Crystal record: Na4HCl3 (Pm-3m)

Na4HCl3 was modelled from NaCl (Fm-3m) by replacing 25% of the Cl by H in an ordered pattern.

Structure relaxed by PBEsol in the program VASP. Also run on that structure: rSCAN (GPAW). Relaxed separately: the machine-learned potential PET-OMAD-S and PBE (Quantum ESPRESSO).

Computing times, on virtual CPUs of a shared server
Method | k-points | One run
PBEsol (VASP) | 5×5×5 | not given
PBE (Quantum ESPRESSO) | 5×5×5 | 77 s on 1 CPU
rSCAN (GPAW) | 5×5×5 | not given
PET-OMAD-S | n/a | under 1 s on 1 CPU
One run is the wall time to compute the 8-atom cell from scratch, at fixed geometry with those k-points, plus any analysis of its bands, orbitals and charges, which differs between methods.

A machine-learned potential finds that this structure, once disturbed, distorts and gains at least 6 meV per atom.

Property | Method and value
Band gap (eV) | PBEsol gives 4.09, rSCAN gives 4.79, PBE gives 4.07
Formation energy (eV/atom) | PBEsol gives −1.391, PET-OMAD-S gives −1.390, PBE gives −1.391
Volume per atom (Å³) | PBEsol gives 20.83, PET-OMAD-S gives 20.90, PBE gives 21.88
Bulk modulus (GPa) | PBEsol gives 25, PET-OMAD-S gives 26, PBE gives 23
Harmonic-mean electron mass (m_e) | PBEsol gives 0.607, rSCAN gives 0.621, PBE gives 0.629
Mean electronic permittivity | PBEsol gives 2.69, PBE gives 2.61
Shear modulus (GPa) | PBEsol gives 16, PET-OMAD-S gives 16, PBE gives 14
Debye temperature from elasticity (K) | PBEsol gives 336, PET-OMAD-S gives 339, PBE gives 326

In PBEsol the gap is nearly direct in this ordered cell; the valence edge is mainly H s and Cl p; the conduction edge is mainly Na s and Cl s.

At 0 K, PBEsol finds it unstable, with imaginary vibration at the zone centre (down to 84i cm⁻¹).

The crystal is cubic, Pm-3m (No. 221), with a = 5.503 Å. Its sites are Na 1a (0, 0, 0), 3c (0, 1/2, 1/2); H 1b (1/2, 1/2, 1/2); Cl 3d (0, 0, 1/2).